Cubic Zr4Cu3AuIn4 from first principles

Zr4Cu3AuIn4 was modelled from ZrAuIn (F-43m) by replacing 75% of the Au by Cu in an ordered pattern.

Structure relaxed by r2SCAN in the program VASP. Relaxed separately: PBEsol (GPAW).

Computing times, on virtual CPUs of a shared Intel Xeon server
Method | k-points | One run
r2SCAN (VASP) | 5×5×5 | not given
PBEsol (GPAW) | 5×5×5 | 2 min on 2 CPUs
HLE17 (VASP) | 5×5×5 | not given
HSE06 (VASP) | 3×3×3 | not given
One run is the wall time to compute the 12-atom cell from scratch, at fixed geometry with those k-points, plus any analysis of its bands, orbitals and charges, which differs between methods.

Optical values are for the mean permittivity over polarisations, from direct transitions, broadened by 0.1 eV or more, and lack excitons, local fields and phonons. They have a k-mesh of their own (8×8×8), which can leave them a few per cent off. In tests on known crystals, the index and extinction at 193 nm were typically 0.1 off, and at times 0.6.

Property | Method and value
Formation energy (eV/atom) | r2SCAN gives −0.389, PBEsol gives −0.344
Volume per atom (Å³) | r2SCAN gives 20.62, PBEsol gives 20.05
Reflectance at 589 nm (%) | r2SCAN gives 49.7, PBEsol gives 51.6
Refractive index at 589 nm | r2SCAN gives 4.07, PBEsol gives 4.01
Extinction coefficient at 193 nm | r2SCAN gives 2.38, PBEsol gives 2.36

It has no band gap in r2SCAN.

Its r2SCAN energy of mixing from ZrAuIn and ZrCuIn in the F-43m structure is +10 meV/atom.

Cubic, P-43m (No. 215), with a = 6.278 Å
Zr 4e (0.246, 0.246, 0.246)
In 4e (0.244, 0.244, 0.756)
Cu 3d (0, 0, 1/2)
Au 1b (1/2, 1/2, 1/2)